Relaxed structures: InGa3Al2P6

In InGa3Al2P6, a fraction x of the Al atoms was replaced by B. Every composition used one cell of 12 atoms with 2 of these sites, and the atoms and the lattice relaxed.

InGa3AlBP6 (P1), relaxed in PBEsol:
12
Lattice="5.9317 -2.6956 0.0257 5.9289 2.6891 0.0264 -2.3293 0.0022 7.2032" pbc="T T T"
P 7.75 1.2 0.42
Al 3.523 -0.006 1.087
P 5.357 -1.322 1.724
Ga 7.14 -0.013 2.424
P 2.877 1.186 2.994
In 4.779 2.671 3.711
P 6.606 1.117 4.488
Ga 2.363 0.011 4.943
P 4.37 -1.079 5.573
B 5.982 0.008 6.066
P 1.63 1.566 6.562
Ga 3.647 -2.672 7.141

InGa3B2P6 (C2), relaxed in PBEsol:
{"group": "C2", "cell": {"a": 11.554, "b": 5.197, "c": 7.347, "beta": 108.2}, "sites": [["B", "4c", 0.1765, 0.5, 0.8548], ["Ga", "2a", 0, 0.0051, 0], ["Ga", "4c", 0.1653, 0.5012, 0.3248], ["In", "2b", 0, 0.9936, 0.5], ["P", "4c", 0.0225, 0.2973, 0.7752], ["P", "4c", 0.181, 0.7574, 0.0682], ["P", "4c", 0.1829, 0.6947, 0.6223]]}
